Computed properties of Hf2Zr2H7O (Pm)

Hf2Zr2H7O was built from ZrH2 (Fm-3m) by replacing 12.5% of the H by O in an ordered pattern, then making a 2 + 2 superlattice of Zr and Hf (110) planes.

Structure relaxed by PBE in the program VASP. Relaxed separately: the machine-learned potential SevenNet-l3i5.

Computing times, on virtual CPUs of a shared server
Method | k-points | One run
PBE (VASP) | 7×5×5 | 2.4 min on 6 CPUs
SevenNet-l3i5 | n/a | 1.6 s on 1 CPU
One run is the wall time to compute the 24-atom cell from scratch, at fixed geometry with those k-points, plus any analysis of its bands, orbitals and charges, which differs between methods.

The density of states is a broadened average over interpolated bands, and can be 20% or more from the value at the Fermi level itself. The orbitals' densities at the program's own Fermi level add up to more than the PBE density of states. Two such values in three are over 10% too low, and some by half.

The crystal is monoclinic, Pm (No. 6), with a = 4.833 Å, b = 6.832 Å, c = 6.828 Å, β = 90.0°. Its sites are O 1a (0.756, 0, 0.996), 1b (0.744, 1/2, 0.504); H 2c (0.253, 0.249, 0.753), 2c (0.247, 0.249, 0.247), 1b (0.754, 1/2, 0.996), 1a (0.746, 0, 0.504), 1b (0.247, 1/2, 0.998), 1a (0.253, 0, 0.503), 2c (0.746, 0.251, 0.753), 2c (0.754, 0.251, 0.247), 1a (0.249, 0, 0.998), 1b (0.251, 1/2, 0.502); Hf 2c (0.001, 0.252, 0.000), 1b (0.498, 1/2, 0.752), 1a (0.497, 0, 0.750); Zr 2c (0.002, 0.249, 0.501), 1a (0.499, 0, 0.251), 1b (0.501, 1/2, 0.246).

Formation energy (eV/atom): PBE gives −0.847, SevenNet-l3i5 gives −0.756
Volume per atom (Å³): PBE gives 9.39, SevenNet-l3i5 gives 9.84
Bulk modulus (GPa): SevenNet-l3i5 gives 175
Density of states within 0.4 eV of E_F (states/eV per atom): PBE gives 0.29

It has no band gap in PBE, and the states at the Fermi level are mainly Zr d and Hf d.

At 0 K, SevenNet-l3i5 finds no imaginary vibration in a supercell of 48 atoms.